Relaxed structures: CsRb3S2

In CsRb3S2, every S atom was replaced by Se or Te. Each began in the structure of CsRb3S2, and the atoms and the lattice relaxed within its symmetry.

CsRb3S2 (P-4m2), relaxed in LDA (GPAW):
{"group": "P-4m2", "cell": {"a": 5.39, "c": 7.621}, "sites": [["Cs", "1a", 0, 0, 0], ["Rb", "1b", 0.5, 0.5, 0], ["Rb", "1c", 0.5, 0.5, 0.5], ["Rb", "1d", 0, 0, 0.5], ["S", "2g", 0, 0.5, 0.2575]]}

CsRb3S2 (P-4m2), relaxed in r2SCAN-L (VASP):
{"group": "P-4m2", "cell": {"a": 5.533, "c": 7.824}, "sites": [["Cs", "1a", 0, 0, 0], ["Rb", "1b", 0.5, 0.5, 0], ["Rb", "1c", 0.5, 0.5, 0.5], ["Rb", "1d", 0, 0, 0.5], ["S", "2g", 0, 0.5, 0.2581]]}

CsRb3S2 (P-4m2), relaxed in vdW-DF (SIESTA):
{"group": "P-4m2", "cell": {"a": 5.671, "c": 8.022}, "sites": [["Cs", "1a", 0, 0, 0], ["Rb", "1b", 0.5, 0.5, 0], ["Rb", "1c", 0.5, 0.5, 0.5], ["Rb", "1d", 0, 0, 0.5], ["S", "2g", 0, 0.5, 0.257]]}

CsRb3Se2 (P-4m2), relaxed in LDA (GPAW):
{"group": "P-4m2", "cell": {"a": 5.579, "c": 7.888}, "sites": [["Cs", "1a", 0, 0, 0], ["Rb", "1b", 0.5, 0.5, 0], ["Rb", "1c", 0.5, 0.5, 0.5], ["Rb", "1d", 0, 0, 0.5], ["Se", "2g", 0, 0.5, 0.2575]]}

CsRb3Se2 (P-4m2), relaxed in r2SCAN-L (VASP):
{"group": "P-4m2", "cell": {"a": 5.736, "c": 8.112}, "sites": [["Cs", "1a", 0, 0, 0], ["Rb", "1b", 0.5, 0.5, 0], ["Rb", "1c", 0.5, 0.5, 0.5], ["Rb", "1d", 0, 0, 0.5], ["Se", "2g", 0, 0.5, 0.2581]]}

CsRb3Se2 (P-4m2), relaxed in vdW-DF (SIESTA):
{"group": "P-4m2", "cell": {"a": 5.879, "c": 8.316}, "sites": [["Cs", "1a", 0, 0, 0], ["Rb", "1b", 0.5, 0.5, 0], ["Rb", "1c", 0.5, 0.5, 0.5], ["Rb", "1d", 0, 0, 0.5], ["Se", "2g", 0, 0.5, 0.257]]}

CsRb3Te2 (P-4m2), relaxed in LDA (GPAW):
{"group": "P-4m2", "cell": {"a": 5.913, "c": 8.36}, "sites": [["Cs", "1a", 0, 0, 0], ["Rb", "1b", 0.5, 0.5, 0], ["Rb", "1c", 0.5, 0.5, 0.5], ["Rb", "1d", 0, 0, 0.5], ["Te", "2g", 0, 0.5, 0.2574]]}

CsRb3Te2 (P-4m2), relaxed in r2SCAN-L (VASP):
{"group": "P-4m2", "cell": {"a": 6.084, "c": 8.599}, "sites": [["Cs", "1a", 0, 0, 0], ["Rb", "1b", 0.5, 0.5, 0], ["Rb", "1c", 0.5, 0.5, 0.5], ["Rb", "1d", 0, 0, 0.5], ["Te", "2g", 0, 0.5, 0.2579]]}

CsRb3Te2 (P-4m2), relaxed in vdW-DF (SIESTA):
{"group": "P-4m2", "cell": {"a": 6.21, "c": 8.782}, "sites": [["Cs", "1a", 0, 0, 0], ["Rb", "1b", 0.5, 0.5, 0], ["Rb", "1c", 0.5, 0.5, 0.5], ["Rb", "1d", 0, 0, 0.5], ["Te", "2g", 0, 0.5, 0.2571]]}

CsRb3Se2 (P-4m2), held on the lattice of CsRb3S2, relaxed in HSE06 (VASP):
{"group": "P-4m2", "cell": {"a": 5.578, "c": 7.89}, "sites": [["Cs", "1a", 0, 0, 0], ["Rb", "1b", 0.5, 0.5, 0], ["Rb", "1c", 0.5, 0.5, 0.5], ["Rb", "1d", 0, 0, 0.5], ["Se", "2g", 0, 0.5, 0.2577]]}

CsRb3Se2 (P-4m2), held on the lattice of CsRb3S2, relaxed in PBEsol (Quantum ESPRESSO):
{"group": "P-4m2", "cell": {"a": 5.489, "c": 7.762}, "sites": [["Cs", "1a", 0, 0, 0], ["Rb", "1b", 0.5, 0.5, 0], ["Rb", "1c", 0.5, 0.5, 0.5], ["Rb", "1d", 0, 0, 0.5], ["Se", "2g", 0, 0.5, 0.2573]]}

CsRb3Se2 (P-4m2), held on the lattice of CsRb3S2, relaxed in r2SCAN (VASP):
{"group": "P-4m2", "cell": {"a": 5.573, "c": 7.881}, "sites": [["Cs", "1a", 0, 0, 0], ["Rb", "1b", 0.5, 0.5, 0], ["Rb", "1c", 0.5, 0.5, 0.5], ["Rb", "1d", 0, 0, 0.5], ["Se", "2g", 0, 0.5, 0.2586]]}

CsRb3Se2 (P-4m2), held on the lattice of CsRb3S2, relaxed in LDA (GPAW):
{"group": "P-4m2", "cell": {"a": 5.39, "c": 7.621}, "sites": [["Cs", "1a", 0, 0, 0], ["Rb", "1b", 0.5, 0.5, 0], ["Rb", "1c", 0.5, 0.5, 0.5], ["Rb", "1d", 0, 0, 0.5], ["Se", "2g", 0, 0.5, 0.2582]]}

CsRb3Se2 (P-4m2), held on the lattice of CsRb3S2, relaxed in r2SCAN-L (VASP):
{"group": "P-4m2", "cell": {"a": 5.533, "c": 7.827}, "sites": [["Cs", "1a", 0, 0, 0], ["Rb", "1b", 0.5, 0.5, 0], ["Rb", "1c", 0.5, 0.5, 0.5], ["Rb", "1d", 0, 0, 0.5], ["Se", "2g", 0, 0.5, 0.2587]]}

CsRb3Se2 (P-4m2), held on the lattice of CsRb3S2, relaxed in vdW-DF (SIESTA):
{"group": "P-4m2", "cell": {"a": 5.671, "c": 8.022}, "sites": [["Cs", "1a", 0, 0, 0], ["Rb", "1b", 0.5, 0.5, 0], ["Rb", "1c", 0.5, 0.5, 0.5], ["Rb", "1d", 0, 0, 0.5], ["Se", "2g", 0, 0.5, 0.2578]]}
